Crystal record: LaLuRu2O6 (R3)

This crystal was modelled from LaScTi2O6 (R3; itself made from Sc2O3 by substitution) by replacing Ti by Ru, then replacing Sc by Lu.

Method
We optimised the atoms and lattice with plane-wave r2SCAN in VASP, keeping the symmetry. For comparison we relaxed it with PBEsol (GPAW) and the machine-learned potential SevenNet-0.

Computing times, on virtual CPUs of a shared Intel Xeon server
Method | k-points | One run
r2SCAN (VASP) | 7×7×7 | not given
r2SCAN (GPAW) | 7×7×7 | 14 min on 8 CPUs
PBEsol (GPAW) | 7×7×7 | 4.1 min on 8 CPUs
revTPSS (VASP) | 7×7×7 | not given
HSE03 (VASP) | 4×4×4 | not given
SevenNet-0 | n/a | under 1 s on 1 CPU
PBEsol+DMFT (w2dynamics) | 8×8×8 | not given
One run is the wall time to compute the 10-atom cell from scratch, at fixed geometry with those k-points, plus any analysis of its bands, orbitals and charges, which differs between methods. DMFT's k-points and times are for primitive cells, which can have fewer atoms, and one run covers its bands and all the iterations of its loop.

r2SCAN often misses the gap of magnetic compounds like this one. The density of states is a broadened average over interpolated bands, and can be 20% or more from the value at the Fermi level itself. The spins were started parallel, and another order may lie lower.

Structure
{"space_group": "R3 (No. 146, hexagonal axes)", "abc_angstrom": [5.433, 5.433, 15.076], "angles": [90, 90, 120], "sites": [["O", "9b", 0.2438, 0.297, 0.248], ["O", "9b", 0.324, 0.0062, 0.078], ["Lu", "3a", 0, 0, 0.658], ["Ru", "3a", 0, 0, 0.1507], ["Ru", "3a", 0, 0, 0.3445], ["La", "3a", 0, 0, 0.8686]]}

Stability
At 0 K, SevenNet-0 finds no imaginary vibration in a supercell of 80 atoms.

Properties
Property | r2SCAN | PBEsol | SevenNet-0
Formation energy (eV/atom) | −2.271 | −2.037 | −2.084
Spin moment per atom (μB) | 0.20 | 0.20 | n/a
Volume per atom (Å³) | 12.85 | 12.55 | 12.96
Bulk modulus (GPa) | n/a | n/a | 116
Density of states at E_F (states/eV per atom) | 0.43 | 0.56 | n/a

It has no band gap in r2SCAN, and the states at the Fermi level are mainly Ru d. The hybrid HSE06 in the program VASP has no result, as it failed a test of convergence. Dynamical mean-field theory (PBEsol+DMFT in w2dynamics; U = 4.8 eV and J = 0.62 eV on Ru d; a static U of 8 eV on O p; no 4f states) describes the paramagnet at 600 K. Such results depend on U and J, and some true Mott insulators stay metals. The paramagnet is a metal whose quasiparticles are damped, so its mass enhancement is rough. It has a mass enhancement of 2.5 and unscreened d moments of up to 0.8 μB.